Relaxed structures: SnS2

In SnS2, every S atom was replaced by O or Se. Each began in the structure of SnS2, and the atoms and the lattice relaxed within its symmetry.

SnS2 (I-42d), relaxed in WC (SIESTA) (doubtful: it relaxed to a cell whose proportions differ from the given one's by over 8%):
{"group": "I-42d", "cell": {"a": 5.565, "c": 10.414}, "sites": [["S", "8d", 0.2263, 0.25, 0.625], ["Sn", "4a", 0, 0, 0]]}

SnO2 (I-42d), relaxed in r2SCAN (VASP):
{"group": "I-42d", "cell": {"a": 5.787, "c": 8.036}, "sites": [["O", "8d", 0.1434, 0.25, 0.125], ["Sn", "4a", 0, 0, 0]]}

SnO2 (I-42d), relaxed in PBE (GPAW):
{"group": "I-42d", "cell": {"a": 5.825, "c": 8.129}, "sites": [["O", "8d", 0.1434, 0.25, 0.125], ["Sn", "4a", 0, 0, 0]]}

SnSe2 (I-42d), relaxed in LDA (VASP) (doubtful: it relaxed to a cell whose proportions differ from the given one's by over 8%):
{"group": "I-42d", "cell": {"a": 5.576, "c": 10.942}, "sites": [["Se", "8d", 0.2084, 0.25, 0.625], ["Sn", "4a", 0, 0, 0]]}

SnSe2 (I-42d), relaxed in WC (SIESTA) (doubtful: it relaxed to a cell whose proportions differ from the given one's by over 8%):
{"group": "I-42d", "cell": {"a": 5.703, "c": 11.056}, "sites": [["Se", "8d", 0.2103, 0.25, 0.625], ["Sn", "4a", 0, 0, 0]]}

SnSe2 (I-42d), held on the lattice of SnS2, relaxed in r2SCAN (VASP):
{"group": "I-42d", "cell": {"a": 5.91, "c": 9.906}, "sites": [["Se", "8d", 0.2233, 0.25, 0.625], ["Sn", "4a", 0, 0, 0]]}

SnSe2 (I-42d), held on the lattice of SnS2, relaxed in PBE (GPAW):
{"group": "I-42d", "cell": {"a": 6.125, "c": 9.848}, "sites": [["Se", "8d", 0.2329, 0.25, 0.625], ["Sn", "4a", 0, 0, 0]]}

SnSe2 (I-42d), held on the lattice of SnS2, relaxed in WC (SIESTA) (doubtful: it relaxed to a cell whose proportions differ from the given one's by over 8%):
{"group": "I-42d", "cell": {"a": 5.564, "c": 10.413}, "sites": [["Se", "8d", 0.192, 0.25, 0.625], ["Sn", "4a", 0, 0, 0]]}
